Relaxed structures: SnGe4Te5

The amount of Bi in SnGe4Te5 was varied, by putting it in place of one Te atom (site 3 of 3) in cells of 20 and 10 atoms. In each cell the atoms and the lattice relaxed.

SnGe4Te5 (Cm), relaxed in r2SCAN (VASP):
{"group": "Cm", "cell": {"a": 7.354, "b": 21.263, "c": 4.44, "beta": 123.11}, "sites": [["Ge", "4b", 0.1877, 0.3989, 0.9696], ["Ge", "4b", 0.1904, 0.2028, 0.9746], ["Sn", "2a", 0.2045, 0, 0.0106], ["Te", "2a", 0.2179, 0.5, 0.5819], ["Te", "4b", 0.2314, 0.3008, 0.5843], ["Te", "4b", 0.2318, 0.1057, 0.5827]]}

SnGe4Te5 (Cm), relaxed in PBE (VASP):
{"group": "Cm", "cell": {"a": 7.427, "b": 21.464, "c": 4.412, "beta": 123.7}, "sites": [["Ge", "4b", 0.19, 0.3989, 0.978], ["Ge", "4b", 0.1923, 0.2027, 0.9844], ["Sn", "2a", 0.2059, 0, 0.0124], ["Te", "2a", 0.2171, 0.5, 0.5752], ["Te", "4b", 0.2292, 0.1063, 0.5735], ["Te", "4b", 0.2295, 0.301, 0.5778]]}

SnGe4Te5 (Cm), relaxed in vdW-DF (SIESTA):
{"group": "Cm", "cell": {"a": 7.599, "b": 21.954, "c": 4.805, "beta": 121.55}, "sites": [["Ge", "4b", 0.1837, 0.399, 0.9558], ["Ge", "4b", 0.186, 0.2027, 0.9585], ["Sn", "2a", 0.1991, 0, 0.9961], ["Te", "2a", 0.2207, 0.5, 0.5945], ["Te", "4b", 0.2356, 0.3008, 0.598], ["Te", "4b", 0.2373, 0.105, 0.5999]]}

Bi substituting for Te (site 3 of 3) in SnGe4Te5 (Cm), 10% Bi, relaxed in r2SCAN (VASP):
20
Lattice="7.2443 0 0.0029 2.4171 0 7.6466 3.6222 -10.6002 0.0014" pbc="T T T"
Sn 5.783 0 0.037
Ge 5.762 -8.468 0.148
Ge 9.408 -6.292 0.092
Ge 5.786 -4.308 0.09
Ge 2.14 -2.133 0.146
Te 8.157 -8.36 1.528
Te 4.535 -2.24 1.527
Te 4.57 -6.367 1.553
Te 8.193 -4.234 1.555
Bi 1.04 0 1.684
Sn 3.383 0 3.843
Ge 7.001 -6.283 3.92
Ge 3.379 -4.317 3.919
Ge 10.665 -8.479 3.963
Ge 7.043 -2.121 3.961
Te 5.791 -8.355 5.4
Te 9.406 -6.359 5.379
Te 5.784 -4.241 5.377
Te 9.413 -2.245 5.401
Te 5.932 0 5.461

Bi substituting for Te (site 3 of 3) in SnGe4Te5 (Cm), 10% Bi, relaxed in PBE (VASP):
20
Lattice="7.3485 0 0.0318 2.4825 0 7.517 3.6743 -10.6807 0.0159" pbc="T T T"
Sn 5.865 0 0.038
Ge 5.87 -8.528 0.145
Ge 2.224 -6.343 0.053
Ge 5.898 -4.338 0.069
Ge 2.196 -2.153 0.129
Te 8.28 -8.411 1.58
Te 4.638 -6.414 1.559
Te 8.312 -4.267 1.575
Te 4.606 -2.269 1.564
Bi 1.028 0 1.674
Ge 3.452 -4.35 3.843
Sn 3.457 0 3.759
Ge 10.842 -8.554 3.896
Ge 7.126 -6.33 3.859
Ge 7.168 -2.127 3.88
Te 5.869 -4.263 5.34
Te 5.88 -8.413 5.358
Te 9.543 -6.418 5.356
Te 9.554 -2.268 5.374
Te 6.005 0 5.389

Bi substituting for Te (site 3 of 3) in SnGe4Te5 (Cm), 10% Bi, relaxed in vdW-DF (SIESTA):
20
Lattice="7.5276 0 -0.0615 2.4434 0 8.2926 3.7638 -10.9343 -0.0308" pbc="T T T"
Sn 6.002 0 0.042
Ge 9.752 -6.491 0.086
Ge 5.988 -4.443 0.116
Ge 5.969 -8.729 0.151
Ge 2.205 -2.205 0.182
Te 8.476 -8.635 1.548
Te 4.74 -6.563 1.622
Te 8.504 -4.371 1.591
Te 4.712 -2.299 1.579
Bi 1.095 0 1.775
Ge 11.029 -8.754 4.245
Ge 7.244 -6.491 4.241
Sn 3.442 0 4.186
Ge 3.48 -4.443 4.272
Ge 7.265 -2.181 4.276
Te 9.758 -6.561 5.707
Te 5.994 -4.373 5.738
Te 9.742 -2.299 5.731
Te 5.978 -8.635 5.762
Te 6.121 0 5.83

Bi substituting for Te (site 3 of 3) in SnGe4Te5 (Cm), 20% Bi, relaxed in r2SCAN (VASP):
10
Lattice="2.4431 0 -3.8638 -4.7968 0 -3.7996 -3.62 10.5147 0.0321" pbc="T T T"
Ge -3.824 4.273 -7.575
Te -5.024 6.316 -6.106
Bi -1.262 0 -5.958
Sn 0.983 0 -3.768
Ge -2.637 2.102 -3.683
Ge -2.647 6.241 -3.743
Ge -6.257 8.413 -3.651
Te -0.252 2.239 -2.286
Te -3.847 4.198 -2.274
Te -3.872 8.276 -2.254

Bi substituting for Te (site 3 of 3) in SnGe4Te5 (Cm), 20% Bi, relaxed in PBE (VASP):
10
Lattice="2.4689 0 -3.8123 -4.8524 0 -3.7521 -3.6606 10.62 0.0301" pbc="T T T"
Ge -3.869 4.316 -7.502
Te -5.085 6.386 -6.001
Bi -1.277 0 -5.876
Sn 0.993 0 -3.716
Ge -2.664 2.134 -3.675
Ge -2.677 6.304 -3.72
Ge -6.325 8.486 -3.644
Te -0.259 2.272 -2.225
Te -3.893 4.234 -2.219
Te -3.92 8.348 -2.195

Bi substituting for Te (site 3 of 3) in SnGe4Te5 (Cm), 20% Bi, relaxed in vdW-DF (SIESTA):
10
Lattice="2.5552 0 -4.249 -4.947 0 -4.1342 -3.7511 10.8463 0.0574" pbc="T T T"
Ge -3.924 4.398 -8.222
Te -5.161 6.51 -6.711
Bi -1.257 0 -6.56
Sn 1.028 0 -4.105
Ge -2.723 2.162 -3.965
Ge -2.728 6.448 -4.03
Ge -6.474 8.684 -3.907
Te -0.232 2.296 -2.559
Te -3.965 4.337 -2.52
Te -3.983 8.551 -2.501
